Relaxed structures: CaPd5Si

In CaPd5Si, every Pd atom was replaced by Cu or Ag. Each began in the structure of CaPd5Si, and the atoms and the lattice relaxed within its symmetry.

CaPd5Si (P4/mmm), relaxed in PBEsol:
{"group": "P4/mmm", "cell": {"a": 3.973, "c": 7.06}, "sites": [["Ca", "1a", 0, 0, 0], ["Pd", "1c", 0.5, 0.5, 0], ["Pd", "4i", 0, 0.5, 0.3025], ["Si", "1d", 0.5, 0.5, 0.5]]}

CaCu5Si (P4/mmm), unstable to distortion according to a learned potential, relaxed in PBEsol:
{"group": "P4/mmm", "cell": {"a": 4.202, "c": 5.782}, "sites": [["Ca", "1a", 0, 0, 0], ["Cu", "1c", 0.5, 0.5, 0], ["Cu", "4i", 0, 0.5, 0.2946], ["Si", "1d", 0.5, 0.5, 0.5]]}

CaAg5Si (P4/mmm), relaxed in PBEsol:
{"group": "P4/mmm", "cell": {"a": 4.352, "c": 6.964}, "sites": [["Ag", "1c", 0.5, 0.5, 0], ["Ag", "4i", 0, 0.5, 0.2982], ["Ca", "1a", 0, 0, 0], ["Si", "1d", 0.5, 0.5, 0.5]]}

CaAg5Si (P4/mmm), held on the lattice of CaPd5Si, relaxed in r2SCAN:
{"group": "P4/mmm", "cell": {"a": 4.001, "c": 7.124}, "sites": [["Ag", "1c", 0.5, 0.5, 0], ["Ag", "4i", 0, 0.5, 0.2966], ["Ca", "1a", 0, 0, 0], ["Si", "1d", 0.5, 0.5, 0.5]]}

CaAg5Si (P4/mmm), held on the lattice of CaPd5Si, relaxed in PBEsol:
{"group": "P4/mmm", "cell": {"a": 3.973, "c": 7.06}, "sites": [["Ag", "1c", 0.5, 0.5, 0], ["Ag", "4i", 0, 0.5, 0.2961], ["Ca", "1a", 0, 0, 0], ["Si", "1d", 0.5, 0.5, 0.5]]}
